Tetragonal Hg2SnSe2Te from first principles

This crystal was built from Pb2SnSe2Te (I4/mmm; itself made from PbSe by substitution) by replacing Pb by Hg.

Method
LDA: plane-wave DFT (VASP), gave the structure
MACE-MPA-0: machine-learned potential, relaxed for itself

Computing times, on virtual CPUs of a shared server
Method | k-points | One run
LDA (VASP) | 9×9×9 | 2.6 min on 2 CPUs
r2SCAN (VASP) | 9×9×9 | 6 min on 4 CPUs
HSE06 (VASP) | 5×5×5 | 17 min on 16 CPUs
MACE-MPA-0 | n/a | under 1 s on 1 CPU
One run is the wall time to compute the 6-atom cell from scratch, at fixed geometry with those k-points, plus any analysis of its bands, orbitals and charges, which differs between methods.

A machine-learned potential finds that this structure, once disturbed, distorts and gains at least 52 meV per atom. The density of states is a broadened average over interpolated bands, and can be 20% or more from the value at the Fermi level itself.

Structure
The crystal is tetragonal (I4/mmm). Its primitive cell in POSCAR format:
Hg2SnSe2Te
1.0
0 -4.1702 0
-4.1702 0 0
2.0851 -2.0851 -8.5669
Se Sn Te Hg
2 1 1 2
Direct
0.6673 0.3327 0.6655
0.3327 0.6673 0.3345
0.5 0.5 0
0 0 0
0.8281 0.1719 0.3437
0.1719 0.8281 0.6563

Stability
At 0 K, MACE-MPA-0 finds a vibration that is very soft or unstable.

Properties
Property | Method and value
Formation energy (eV/atom) | LDA gives −0.161, MACE-MPA-0 gives −0.144
Volume per atom (Å³) | LDA gives 24.83, MACE-MPA-0 gives 27.20
Bulk modulus (GPa) | MACE-MPA-0 gives 50
Density of states at E_F (states/eV per atom) | LDA gives 0.30

It has no band gap in LDA. Local-orbital PBE in the program SIESTA disagrees on the formation energy, giving −0.295 eV/atom.